Relaxed structures: Mg3ZnSn2O8

In Mg3ZnSn2O8, one Sn atom in 4 was replaced by Al, Ge or Sb. All runs used one cell of 28 atoms, in which the atoms and the lattice relaxed.

Al substituting for Sn in Mg3ZnSn2O8 (R-3m), 1 in 4, spin-polarized, relaxed in PBEsol (VASP):
28
Lattice="3.0131 5.2188 0 6.0262 0 0 -3.0131 1.7396 -9.788" pbc="T T T"
Mg 0 1.767 -9.729
Mg -1.483 4.335 -9.729
Mg 1.483 4.335 -9.729
O 0 3.479 -8.565
O 3.013 3.589 -8.597
O 1.602 6.034 -8.597
O 4.424 6.034 -8.597
Sn 3.013 1.74 -7.908
Zn 3.013 5.219 -7.303
Al 0 3.479 -6.777
O 0 1.755 -6.136
O 1.493 4.341 -6.136
O 4.533 4.341 -6.136
O 3.013 1.74 -5.968
Mg 3.013 3.487 -4.96
Mg 1.513 6.085 -4.96
Mg 4.513 6.085 -4.96
O 3.013 5.219 -3.835
O 1.606 2.552 -3.721
O 4.42 2.552 -3.721
O 6.026 5.334 -3.721
Sn 6.026 3.479 -3.049
Zn 3.013 1.74 -2.451
Sn 3.013 5.219 -1.868
O 1.597 0.922 -1.162
O 4.429 0.922 -1.162
O 3.013 3.375 -1.162
O 6.026 3.479 -1.08

Ge substituting for Sn in Mg3ZnSn2O8 (R-3m), 1 in 4, relaxed in PBEsol (VASP):
28
Lattice="3.0217 5.2338 0 6.0434 0 0 -3.0217 1.7446 -9.7953" pbc="T T T"
Mg 0 1.746 -9.765
Mg 1.51 4.361 -9.765
Mg 4.534 4.361 -9.765
O 3.022 3.595 -8.619
O 1.603 6.053 -8.619
O 4.441 6.053 -8.619
O 0 3.489 -8.526
Sn 3.022 1.745 -7.952
Zn 3.022 5.234 -7.356
Ge 0 3.489 -6.736
O 0 1.784 -6.123
O 1.477 4.342 -6.123
O 4.566 4.342 -6.123
O 3.022 1.745 -5.997
Mg 1.523 0.879 -4.931
Mg 4.52 0.879 -4.931
Mg 3.022 3.475 -4.931
O 3.022 5.234 -3.844
O 1.608 2.561 -3.727
O 4.436 2.561 -3.727
O 6.043 5.346 -3.727
Sn 6.043 3.489 -3.072
Zn 3.022 1.745 -2.444
Sn 3.022 5.234 -1.854
O 1.599 0.923 -1.149
O 4.445 0.923 -1.149
O 3.022 3.388 -1.149
O 6.043 3.489 -1.102

Sb substituting for Sn in Mg3ZnSn2O8 (R-3m), 1 in 4, relaxed in PBEsol (VASP):
28
Lattice="3.06 5.3001 0 6.12 0 0 -3.06 1.7667 -9.8797" pbc="T T T"
O 0 3.533 -8.73
O 3.06 3.635 -8.708
O 1.618 6.133 -8.708
O 4.502 6.133 -8.708
Sn 3.06 1.767 -8.032
Zn 3.06 5.3 -7.444
Sb 0 3.533 -6.754
O 0 1.637 -6.139
O 3.06 1.767 -6.051
O 1.642 4.482 -6.139
O 4.478 4.482 -6.139
Mg 1.533 0.885 -4.922
Mg 4.587 0.885 -4.922
Mg 3.06 3.53 -4.922
O 1.618 2.599 -3.763
O 4.502 2.599 -3.763
O 3.06 5.3 -3.821
O 6.12 5.402 -3.763
Sn 6.12 3.533 -3.094
Zn 3.06 1.767 -2.465
Sn 3.06 5.3 -1.837
O 1.624 0.938 -1.175
O 4.496 0.938 -1.175
O 3.06 3.424 -1.175
O 6.12 3.533 -1.119
Mg 4.596 2.654 -0.011
Mg 7.644 2.654 -0.011
Mg 6.12 5.293 -0.011
